Relaxed structures: TiSn2S6

In TiSn2S6, every S atom was replaced by Se or Te. Each began in the structure of TiSn2S6, and the atoms and the lattice relaxed within its symmetry.

TiSn2S6 (P-31m), relaxed in rVV10 (our DFT code):
{"group": "P-31m", "cell": {"a": 6.374, "c": 5.759}, "sites": [["S", "6k", 0, 0.3185, 0.2516], ["Sn", "2c", "1/3", "2/3", 0], ["Ti", "1a", 0, 0, 0]]}

TiSn2S6 (P-31m), relaxed in HSE06+D3(BJ) (our DFT code):
{"group": "P-31m", "cell": {"a": 6.167, "c": 5.686}, "sites": [["S", "6k", 0, 0.3216, 0.2514], ["Sn", "2c", "1/3", "2/3", 0], ["Ti", "1a", 0, 0, 0]]}

TiSn2S6 (P-31m), relaxed in LDA (CP2K):
{"group": "P-31m", "cell": {"a": 6.205, "c": 5.466}, "sites": [["S", "6k", 0, 0.3184, 0.2598], ["Sn", "2c", "1/3", "2/3", 0], ["Ti", "1a", 0, 0, 0]]}

TiSn2Se6 (P-31m), relaxed in rVV10 (our DFT code):
{"group": "P-31m", "cell": {"a": 6.744, "c": 5.875}, "sites": [["Se", "6k", 0, 0.3133, 0.2642], ["Sn", "2c", "1/3", "2/3", 0], ["Ti", "1a", 0, 0, 0]]}

TiSn2Se6 (P-31m), relaxed in HSE06+D3(BJ) (our DFT code):
{"group": "P-31m", "cell": {"a": 6.431, "c": 5.933}, "sites": [["Se", "6k", 0, 0.3205, 0.2598], ["Sn", "2c", "1/3", "2/3", 0], ["Ti", "1a", 0, 0, 0]]}

TiSn2Se6 (P-31m), relaxed in LDA (CP2K) (doubtful: it relaxed to a cell whose proportions differ from the given one's by over 8%):
{"group": "P-31m", "cell": {"a": 6.539, "c": 5.66}, "sites": [["Se", "6k", 0, 0.3148, 0.2676], ["Sn", "2c", "1/3", "2/3", 0], ["Ti", "1a", 0, 0, 0]]}

TiSn2Te6 (P-31m), relaxed in rVV10 (our DFT code) (doubtful: it relaxed to a cell whose proportions differ from the given one's by over 8%):
{"group": "P-31m", "cell": {"a": 7.477, "c": 5.929}, "sites": [["Sn", "2c", "1/3", "2/3", 0], ["Te", "6k", 0, 0.3056, 0.279], ["Ti", "1a", 0, 0, 0]]}

TiSn2Te6 (P-31m), relaxed in HSE06+D3(BJ) (our DFT code):
{"group": "P-31m", "cell": {"a": 7.016, "c": 6.016}, "sites": [["Sn", "2c", "1/3", "2/3", 0], ["Te", "6k", 0, 0.3139, 0.2757], ["Ti", "1a", 0, 0, 0]]}

TiSn2Te6 (P-31m), relaxed in LDA (CP2K) (doubtful: it relaxed to a cell whose proportions differ from the given one's by over 8%):
{"group": "P-31m", "cell": {"a": 7.227, "c": 5.792}, "sites": [["Sn", "2c", "1/3", "2/3", 0], ["Te", "6k", 0, 0.3082, 0.2786], ["Ti", "1a", 0, 0, 0]]}

TiSn2Se6 (P-31m), held on the lattice of TiSn2S6, relaxed in r2SCAN+D3(BJ) (our DFT code):
{"group": "P-31m", "cell": {"a": 6.241, "c": 5.882}, "sites": [["Se", "6k", 0, 0.3198, 0.2693], ["Sn", "2c", "1/3", "2/3", 0], ["Ti", "1a", 0, 0, 0]]}

TiSn2Se6 (P-31m), held on the lattice of TiSn2S6, relaxed in rVV10 (our DFT code):
{"group": "P-31m", "cell": {"a": 6.374, "c": 5.759}, "sites": [["Se", "6k", 0, 0.3148, 0.2794], ["Sn", "2c", "1/3", "2/3", 0], ["Ti", "1a", 0, 0, 0]]}

TiSn2Se6 (P-31m), held on the lattice of TiSn2S6, relaxed in HSE06+D3(BJ) (our DFT code):
{"group": "P-31m", "cell": {"a": 6.166, "c": 5.69}, "sites": [["Se", "6k", 0, 0.3196, 0.2773], ["Sn", "2c", "1/3", "2/3", 0], ["Ti", "1a", 0, 0, 0]]}

TiSn2Se6 (P-31m), held on the lattice of TiSn2S6, relaxed in LDA (CP2K):
{"group": "P-31m", "cell": {"a": 6.205, "c": 5.466}, "sites": [["Se", "6k", 0, 0.3156, 0.2859], ["Sn", "2c", "1/3", "2/3", 0], ["Ti", "1a", 0, 0, 0]]}
